Monoclinic Y6C3BrCl5 from first principles

Y6C3BrCl5 was built from Y2CBr2 (R-3m) by replacing 83.3% of the Br by Cl in an ordered pattern.

HSE06+D3: hybrid DFT (VASP), gave the structure
r2SCAN+D3(BJ): meta-GGA DFT (VASP), relaxed for itself
PET-MAD-S 1.6+D3(BJ): machine-learned potential, relaxed for itself

Computing times, on virtual CPUs of a shared Intel Xeon server
Method | k-points | One run
HSE06+D3 (VASP) | 3×3×2 | 18 min on 16 CPUs
r2SCAN+D3(BJ) (VASP) | 5×5×3 | 3.1 min on 8 CPUs
PET-MAD-S 1.6+D3(BJ) | n/a | under 1 s on 1 CPU
One run is the wall time to compute the 15-atom cell from scratch, at fixed geometry with those k-points, plus any analysis of its bands, orbitals and charges, which differs between methods. Semilocal runs correct the energies, forces and stresses of HSE06+D3 (VASP) for a coarse k-mesh, and a single run's time leaves them out.

The formation energy's elemental references include the Br2 molecule and diamond-cubic C. HSE06+D3 (VASP): In tests on layered crystals, this functional mostly had a layer's own lattice within 1%, but put the layers 2 to 3% too far apart. The HSE06+D3 k-mesh is coarse, which can put its gap about 0.05 eV off.

data_Y6C3BrCl5
_symmetry_space_group_name_H-M 'Cm'
_symmetry_Int_Tables_number 8
_cell_length_a 6.406
_cell_length_b 11.096
_cell_length_c 9.681
_cell_angle_alpha 90
_cell_angle_beta 102.77
_cell_angle_gamma 90
loop_
_atom_site_label
_atom_site_fract_x
_atom_site_fract_y
_atom_site_fract_z
C1 0.3337 0.3334 0.0013
C2 0.3338 0 0.0015
Cl1 0.1092 0.3331 0.3256
Cl2 0.1076 0 0.3256
Cl3 0.0589 0.1666 0.6773
Br1 0.5517 0 0.6557
Y1 0.955 0 0.8603
Y2 0.4526 0.1676 0.8603
Y3 0.714 0 0.1419
Y4 0.2145 0.1666 0.143

At 0 K, PET-MAD-S 1.6+D3(BJ) finds no imaginary vibration in a supercell of 60 atoms.

Method | Band gap (eV) | Formation energy (eV/atom) | Volume per atom (Å³) | Bulk modulus (GPa)
HSE06+D3 | 1.69 | n/a | 22.37 | n/a
r2SCAN+D3(BJ) | 1.23 | −1.865 | 22.04 | n/a
PET-MAD-S 1.6+D3(BJ) | n/a | −1.863 | 22.23 | 35

In HSE06+D3 the gap is nearly direct in this ordered cell; the valence edge is mainly C p and Y d.